Crystal record: Cs3LuV2O8 (P-3m1)

The starting structure is that of Rb3LuP2O8 (P-3m1), with P replaced by V, and Rb replaced by Cs. With the Lu_3 pseudopotential, Lu's bonds to O and F come out up to about 1% shorter than in all-electron runs with the same functional, and volumes up to 4% smaller.

VASP relaxed the atoms and the lattice in PBE+U, with PBE PAW potentials (O, V_pv, Cs_sv, Lu_3), a 520 eV cutoff, Gaussian smearing of 0.05 eV, U = 3.25 eV on V d and 4×4×3 k-points along the computed cell's own vectors. r2SCAN was run once at that geometry, with no U, from the same starting spins. The spins are collinear and spin–orbit coupling is left out, so no moment has an orbital part. An atom's moment is the part within a sphere round it, so the atoms' moments needn't add up to the cell's.

Computing times, on virtual CPUs of a shared server
Method | k-points | Work | Runs | Total CPU time
PBE+U (VASP) | 4×4×3 | 1 cell of 14 atoms, relaxed | 5 | 2.3 h
r2SCAN (VASP) | 4×4×3 | 1 cell of 14 atoms, fixed geometry | 1 | 17 min
A total includes any relaxation, mostly from another method's geometry, and further runs for band edges, spin states, other properties or references, whose cells and meshes can differ.

The PBE+U formation energy is against the pure elements, each relaxed by the same method but with no U on V. It includes the fitted corrections of Wang et al. (2021) that the Materials Project uses: −0.687 eV for each O and −1.700 eV for each V. In a test on known compounds, such values lay typically 0.05 eV per atom from measured enthalpies, and over 0.18 in one case of ten. It doesn't show whether the crystal is stable against other compounds.

Property | Method and value
Net spin moment of the 14-atom cell | PBE+U gives 0.00 μB, r2SCAN gives 0.00 μB
Formation energy | PBE+U gives −2.732 eV/atom
Volume | PBE+U gives 19.50 Å³ per atom

In PBE+U the state given has no atom with a moment of 0.1 μB or more, and a gap at the computed k-points. Its spins started with sizes of 3 μB on V. The crystal was first relaxed from a start with parallel spins, and two other patterns of signs were then tried at that geometry. Both ended with much the same moments as the first. An order that wasn't tried may lie lower. The relaxation kept the symmetry of the atoms and their starting spins. Any distortions of under 0.02 Å were then averaged out.

The crystal is trigonal (P-3m1). Its 14-atom cell in extended XYZ format, in Å:
14
Lattice="6.0933 0 0 -3.0467 5.277 0 0 0 8.4895" pbc="T T T"
O 1.456 4.359 7.23
O 0 1.836 7.23
O -1.456 4.359 7.23
O 1.59 0.918 1.259
O 3.047 3.441 1.259
O 4.503 0.918 1.259
O 0 3.518 4.986
O 3.047 1.759 3.504
V 0 3.518 6.683
V 3.047 1.759 1.807
Cs 0 0 4.245
Cs 0 3.518 2.016
Cs 3.047 1.759 6.474
Lu 0 0 0

Spin moments in μB, in the same order of atoms:
PBE+U: 0.00 0.00 0.00 0.00 0.00 0.00 0.00 0.00 0.00 0.00 0.00 0.00 0.00 0.00
r2SCAN: 0.00 0.00 0.00 0.00 0.00 0.00 0.00 0.00 0.00 0.00 0.00 0.00 0.00 0.00